Crystal record: Al2SiTe (I-42d)

The starting structure is a calculated one from the Alexandria database (agm002790871).

Method
We optimised the atoms and lattice with plane-wave HSE06 in VASP, keeping the symmetry. For comparison we relaxed it with r2SCAN (VASP) and the machine-learned potential SevenNet-0.

Computing times, on virtual CPUs of a shared Intel Xeon server
Method | k-points | One run
HSE06 (VASP) | 2×2×2 | not given
r2SCAN (VASP) | 6×6×6 | not given
MS2 (GPAW) | 6×6×6 | 5.9 min on 2 CPUs
TASK (GPAW) | 6×6×6 | 2.9 min on 2 CPUs
DD-r2SCANH (VASP) | 3×3×3 | not given
SevenNet-0 | n/a | under 1 s on 1 CPU
One run is the wall time to compute the 8-atom cell from scratch, at fixed geometry with those k-points, plus any analysis of its bands, orbitals and charges, which differs between methods. One run of DD-r2SCANH (VASP) leaves out the run for its permittivity. Semilocal runs correct the energies, forces and stresses of HSE06 (VASP) for a coarse k-mesh, and a single run's time leaves them out.

Spin-orbit coupling is left out of the properties listed below, though the crystal holds Te. The HSE06 k-mesh is coarse, which can put its gap about 0.1 eV off.

Structure
The crystal is tetragonal (I-42d). Its primitive cell in JSON:
{"lattice_angstrom": [[-2.9728, 2.9728, 5.95], [2.9728, -2.9728, 5.95], [2.9728, 2.9728, -5.95]], "species": ["Al", "Al", "Al", "Al", "Si", "Si", "Te", "Te"], "fractional": [[0.6703, 0.625, 0.5453], [0.375, 0.9203, 0.0453], [0.0797, 0.125, 0.4547], [0.875, 0.3297, 0.9547], [0.75, 0.25, 0.5], [0.0, 0.0, 0.0], [0.25, 0.75, 0.5], [0.5, 0.5, 0.0]]}

Al has 2 Si at 2.43 and 2 Te at 2.74 Å.

Properties
Property | HSE06 | r2SCAN | SevenNet-0
Band gap (eV) | 1.62 | 1.28 | n/a
Formation energy (eV/atom) | −0.223 | −0.200 | −0.169
Volume per atom (Å³) | 26.29 | 26.38 | 27.42
Bulk modulus (GPa) | 59 | 59 | 48
Harmonic-mean hole mass (m_e) | n/a | 0.27 | n/a
Shear modulus (GPa) | 33 | 33 | 15

In HSE06 the gap is direct; the valence edge is mainly Te p and Si p.

Stability
At 0 K, PBEsol in the program VASP finds no imaginary vibration at the zone centre.